Relaxed structures: HgSe

In HgSe, one Se atom in 12 was replaced by S or Te. All runs used one cell of 24 atoms, in which the atoms and the lattice relaxed.

HgSe (P3221), relaxed in HSE06+D3 (VASP):
{"group": "P3_221", "cell": {"a": 4.386, "c": 9.811}, "sites": [["Hg", "3a", 0, 0.7067, "1/3"], ["Se", "3b", 0, 0.498, "5/6"]]}

HgSe (P3221), relaxed in optB88-vdW (SIESTA):
{"group": "P3_221", "cell": {"a": 4.276, "c": 9.981}, "sites": [["Hg", "3a", 0, 0.6495, "1/3"], ["Se", "3b", 0, 0.5452, "5/6"]]}

S substituting for Se in HgSe (P3221), 1 in 12, relaxed in HSE06+D3 (VASP):
24
Lattice="8.7744 0 0 -4.3872 7.5592 -0.0225 0 -0.0301 9.7875" pbc="T T T"
Hg 1.554 2.684 -0.008
Hg 3.77 6.45 -0.006
Hg -0.664 6.512 0.014
S 2.274 -0.005 1.631
Se 6.599 -0.005 1.631
Se 0.006 3.76 1.632
Se 4.393 3.789 1.608
Hg 3.723 1.037 3.226
Hg -0.617 1.099 3.246
Hg 5.941 4.865 3.248
Hg 1.552 4.879 3.258
Se 1.103 1.871 4.889
Se 5.429 1.855 4.865
Se -1.107 5.657 4.873
Se 3.271 5.664 4.904
Hg 1.296 -0.02 6.525
Hg 5.67 -0.02 6.525
Hg -0.897 3.765 6.511
Hg 3.49 3.754 6.517
Se 7.658 1.855 8.123
Se -3.285 5.648 8.138
Se 3.281 1.862 8.155
Se 1.042 5.664 8.163
Hg 5.94 2.64 9.77

S substituting for Se in HgSe (P3221), 1 in 12, relaxed in rev-vdW-DF2 (VASP):
24
Lattice="8.6369 0 0 -4.3185 7.4511 -0.0143 0 -0.019 9.825" pbc="T T T"
Hg 1.483 2.539 0.009
Hg -0.701 6.329 0.028
Hg 3.655 6.283 -0.007
S 2.126 -0.003 1.638
Se 6.378 -0.003 1.638
Se -0.109 3.711 1.636
Se 4.21 3.734 1.624
Hg 3.617 1.115 3.232
Hg -0.664 1.162 3.268
Hg -2.835 4.906 3.252
Hg 1.484 4.892 3.271
Se 1.145 1.946 4.902
Se 5.405 1.932 4.881
Se -1.028 5.685 4.892
Se 3.284 5.682 4.924
Hg -0.794 3.718 6.534
Hg 1.367 -0.013 6.55
Hg 5.668 -0.013 6.55
Hg 3.525 3.708 6.552
Se 3.291 1.741 8.194
Se 7.602 1.744 8.162
Se -3.174 5.48 8.184
Se 1.087 5.494 8.204
Hg 5.802 2.534 9.815

S substituting for Se in HgSe (P3221), 1 in 12, relaxed in r2SCAN+D3(BJ) (VASP):
24
Lattice="8.6406 0 0 -4.3203 7.4582 -0.014 0 -0.0186 9.8047" pbc="T T T"
Hg 1.515 2.608 0.004
Hg 3.698 6.349 -0.002
Hg -0.667 6.395 0.026
S 2.183 -0.003 1.634
Se 6.444 -0.003 1.634
Se -0.05 3.715 1.636
Se 4.271 3.737 1.618
Hg 3.653 1.057 3.228
Hg -2.805 4.844 3.25
Hg -0.622 1.103 3.256
Hg 1.517 4.838 3.266
Se 1.117 1.896 4.893
Se 5.378 1.881 4.872
Se -1.06 5.636 4.882
Se 3.254 5.636 4.915
Hg 1.301 -0.012 6.536
Hg 5.597 -0.012 6.536
Hg -0.865 3.72 6.52
Hg 3.455 3.713 6.539
Se 7.574 1.797 8.144
Se 3.261 1.797 8.176
Se -3.203 5.538 8.165
Se 1.058 5.552 8.187
Hg 5.838 2.595 9.792

S substituting for Se in HgSe (P3221), 1 in 12, relaxed in optB88-vdW (SIESTA):
24
Lattice="8.5308 0 0 -4.2654 7.3757 -0.0053 0 -0.0066 9.9487" pbc="T T T"
Hg 1.38 2.343 0.033
Hg 5.66 2.402 -0.003
Hg -0.769 6.14 0.051
S 1.977 -0.001 1.658
Se 6.216 -0.001 1.658
Se -0.202 3.68 1.659
Se 4.063 3.693 1.652
Hg 3.496 1.233 3.26
Hg -0.728 1.278 3.319
Hg -2.885 5.03 3.278
Hg 1.395 4.971 3.314
Se 5.389 1.991 4.94
Se 1.182 2.013 4.964
Se -0.97 5.71 4.953
Se 3.295 5.708 4.987
Hg 1.506 -0.004 6.632
Hg 5.726 -0.004 6.632
Hg -0.622 3.692 6.625
Hg 3.643 3.675 6.634
Se 3.296 1.657 8.307
Se 7.56 1.659 8.273
Se -3.083 5.354 8.295
Se 1.124 5.375 8.319
Hg 3.538 6.089 9.94

Te substituting for Se in HgSe (P3221), 1 in 12, relaxed in HSE06+D3 (VASP):
24
Lattice="8.8035 0 0 -4.4018 7.6624 0.0184 0 0.0246 9.8437" pbc="T T T"
Hg 5.959 2.714 0.027
Te 2.14 0.004 1.641
Se 6.604 0.004 1.641
Se 0.017 3.862 1.625
Se 4.419 3.809 1.674
Hg 8.109 1.124 3.322
Hg 3.813 1.229 3.313
Hg 1.557 4.957 3.273
Hg 5.942 4.97 3.315
Se 1.064 1.918 4.94
Se 3.312 5.725 4.891
Se 5.568 1.935 4.969
Se -1.103 5.725 4.954
Hg 1.276 0.016 6.562
Hg 5.689 0.016 6.562
Hg -0.919 3.832 6.581
Hg 3.482 3.864 6.563
Se 3.299 1.97 8.189
Se 1.166 5.76 8.175
Se 5.466 5.777 8.203
Se -1.09 1.97 8.253
Hg 1.541 2.726 9.829
Hg -0.589 6.466 9.83
Hg 3.707 6.571 9.822

Te substituting for Se in HgSe (P3221), 1 in 12, relaxed in rev-vdW-DF2 (VASP):
24
Lattice="8.6696 0 0 -4.3348 7.5482 0.0137 0 0.0182 9.8877" pbc="T T T"
Hg 5.81 2.582 0.017
Te 1.995 0.003 1.648
Se 6.389 0.003 1.648
Se -0.102 3.791 1.645
Se 4.233 3.763 1.664
Hg 7.949 1.214 3.317
Hg 5.807 4.942 3.339
Hg 1.476 4.972 3.293
Hg 3.698 1.261 3.351
Se 3.31 5.749 4.918
Se 1.114 1.989 4.967
Se 5.532 2.006 4.991
Se -1.03 5.729 4.977
Hg 1.356 0.012 6.592
Hg 5.718 0.012 6.592
Hg -0.804 3.771 6.618
Hg 3.531 3.802 6.579
Se 3.305 1.844 8.22
Se 1.197 5.567 8.207
Se 5.449 5.584 8.23
Se -1.025 1.823 8.28
Hg -0.637 6.311 9.847
Hg 1.472 2.631 9.858
Hg 3.615 6.358 9.88

Te substituting for Se in HgSe (P3221), 1 in 12, relaxed in r2SCAN+D3(BJ) (VASP):
24
Lattice="8.6836 0 0 -4.3418 7.5521 0.0131 0 0.0175 9.8642" pbc="T T T"
Hg 5.86 2.65 0.021
Te 2.06 0.003 1.644
Se 6.458 0.003 1.644
Se -0.037 3.796 1.635
Se 4.305 3.762 1.667
Hg 7.987 1.145 3.319
Hg 3.744 1.21 3.337
Hg 1.518 4.908 3.28
Hg 5.856 4.895 3.325
Se 3.287 5.695 4.901
Se 1.078 1.936 4.954
Se 5.513 1.954 4.981
Se -1.061 5.681 4.966
Hg 1.28 0.012 6.576
Hg 5.655 0.012 6.576
Hg -0.877 3.775 6.605
Hg 3.465 3.801 6.561
Se 3.281 1.895 8.199
Se 1.171 5.621 8.184
Se 5.419 5.639 8.211
Se -1.055 1.88 8.265
Hg 1.515 2.681 9.84
Hg -0.598 6.365 9.828
Hg 3.645 6.43 9.846

Te substituting for Se in HgSe (P3221), 1 in 12, relaxed in optB88-vdW (SIESTA):
24
Lattice="8.5896 0 0 -4.2948 7.4703 0.0023 0 0.0029 10.0188" pbc="T T T"
Hg 5.672 2.412 0.008
Hg 3.515 6.129 0.009
Te 1.891 0 1.67
Se 6.236 0 1.67
Se -0.184 3.747 1.661
Se 4.111 3.724 1.681
Hg 7.81 1.343 3.333
Hg 1.377 5.059 3.334
Hg 3.571 1.368 3.413
Hg 5.695 4.969 3.401
Se 1.144 2.036 5.033
Se 5.516 2.053 5.046
Se -0.972 5.74 5.046
Se 3.314 5.762 4.985
Hg 1.494 0.002 6.679
Hg 5.854 0.002 6.679
Hg -0.648 3.716 6.696
Hg 3.647 3.758 6.665
Se 3.323 1.734 8.315
Se 1.221 5.422 8.314
Se 5.439 5.438 8.327
Se -0.981 1.713 8.376
Hg -0.724 6.106 9.947
Hg 1.4 2.505 9.96
